Relaxed structures: Nb4C3Hf

Biaxial strain was applied to Nb4C3Hf in the (0001) plane. Positive strain is tensile. Indices refer to the conventional cell of the ordered crystal (P63/mmc). The atoms and the rest of the lattice relaxed, so that the only stress is the imposed one.

Nb4C3Hf (P63/mmc), -3% biaxial strain in the (0001) plane, relaxed in PBEsol (Quantum ESPRESSO):
{"group": "P6_3/mmc", "cell": {"a": 3.029, "c": 25.875}, "sites": [["C", "2a", 0, 0, 0], ["C", "4f", "1/3", "2/3", 0.6032], ["Hf", "2c", "1/3", "2/3", 0.25], ["Nb", "4e", 0, 0, 0.15], ["Nb", "4f", "1/3", "2/3", 0.052]]}

Nb4C3Hf (P63/mmc), -1.5% biaxial strain in the (0001) plane, relaxed in PBEsol (Quantum ESPRESSO):
{"group": "P6_3/mmc", "cell": {"a": 3.076, "c": 25.619}, "sites": [["C", "2a", 0, 0, 0], ["C", "4f", "1/3", "2/3", 0.6031], ["Hf", "2c", "1/3", "2/3", 0.25], ["Nb", "4e", 0, 0, 0.1498], ["Nb", "4f", "1/3", "2/3", 0.052]]}

Nb4C3Hf (P63/mmc), +1.5% biaxial strain in the (0001) plane, relaxed in PBEsol (Quantum ESPRESSO):
{"group": "P6_3/mmc", "cell": {"a": 3.17, "c": 25.129}, "sites": [["C", "2a", 0, 0, 0], ["C", "4f", "1/3", "2/3", 0.6031], ["Hf", "2c", "1/3", "2/3", 0.25], ["Nb", "4e", 0, 0, 0.1495], ["Nb", "4f", "1/3", "2/3", 0.052]]}

Nb4C3Hf (P63/mmc), +3% biaxial strain in the (0001) plane, relaxed in PBEsol (Quantum ESPRESSO):
{"group": "P6_3/mmc", "cell": {"a": 3.216, "c": 24.894}, "sites": [["C", "2a", 0, 0, 0], ["C", "4f", "1/3", "2/3", 0.6031], ["Hf", "2c", "1/3", "2/3", 0.25], ["Nb", "4e", 0, 0, 0.1493], ["Nb", "4f", "1/3", "2/3", 0.0519]]}

Nb4C3Hf (P63/mmc), +3% biaxial strain in the (0001) plane, other dimensions held, relaxed in PBEsol (Quantum ESPRESSO):
{"group": "P6_3/mmc", "cell": {"a": 3.216, "c": 25.373}, "sites": [["C", "2a", 0, 0, 0], ["C", "4f", "1/3", "2/3", 0.6025], ["Hf", "2c", "1/3", "2/3", 0.25], ["Nb", "4e", 0, 0, 0.1483], ["Nb", "4f", "1/3", "2/3", 0.0517]]}
